Pt5Cu3 (R-3m)

The starting structure is a calculated one from the Alexandria database (agm005535052).

Our DFT code relaxed the cell in r2SCAN, with our DFT code's soft PAW datasets, plane waves to 500 eV, Gaussian smearing of 0.1 eV. A copy was also relaxed with PBEsol (our DFT code), the machine-learned potential SevenNet-0 and the hybrid HSE06 (our DFT code).

Computing times, on virtual CPUs of a shared AMD EPYC server
Method | k-points | One run
r2SCAN (our DFT code) | 8×8×8 | 59 s on 1 CPU
r2SCAN (GPAW) | 8×8×8 | not given
PBEsol (our DFT code) | 8×8×8 | 42 s on 1 CPU
r2SCAN+SOC (our DFT code) | 8×8×8 | 83 s on 2 CPUs
HSE06 (our DFT code) | 8×8×8 | 51 s on 12 CPUs
SevenNet-0 | n/a | under 1 s on 1 CPU
One run is the wall time to compute the 8-atom cell from scratch, at fixed geometry with those k-points, plus any analysis of its bands, orbitals and charges, which differs between methods.

HSE06 tends to make a metal's bands too wide and its moments too large, so a GGA is often nearer to measurement. The density of states is a broadened average over interpolated bands, and can be 20% or more from the value at the Fermi level itself. The k-mesh alone can make changes of about 3% in the density of states, so its trend here is hardly resolved.

The crystal is trigonal (R-3m). Its primitive cell in POSCAR format:
Pt5Cu3
1.0
2.7222 1.5716 4.3832
-2.7222 1.5716 4.3832
0 -3.1433 4.3832
Cu Pt
3 5
Direct
0.5 0.5 0
0 0.5 0.5
0.5 0 0.5
0 0 0
0.5 0.5 0.5
0 0 0.5
0.5 0 0
0 0.5 0

At 0 K, PBEsol finds no imaginary vibration at the zone centre.

Method | Formation energy (eV/atom) | Bulk modulus (GPa) | Density of states within 0.4 eV of E_F (states/eV per atom) | Shear modulus (GPa)
r2SCAN | −0.166 | n/a | 0.69 | n/a
PBEsol | −0.135 | 245 | 0.75 | 89
SevenNet-0 | −0.141 | 204 | n/a | 49
HSE06 | −0.216 | 222 | 0.45 | 84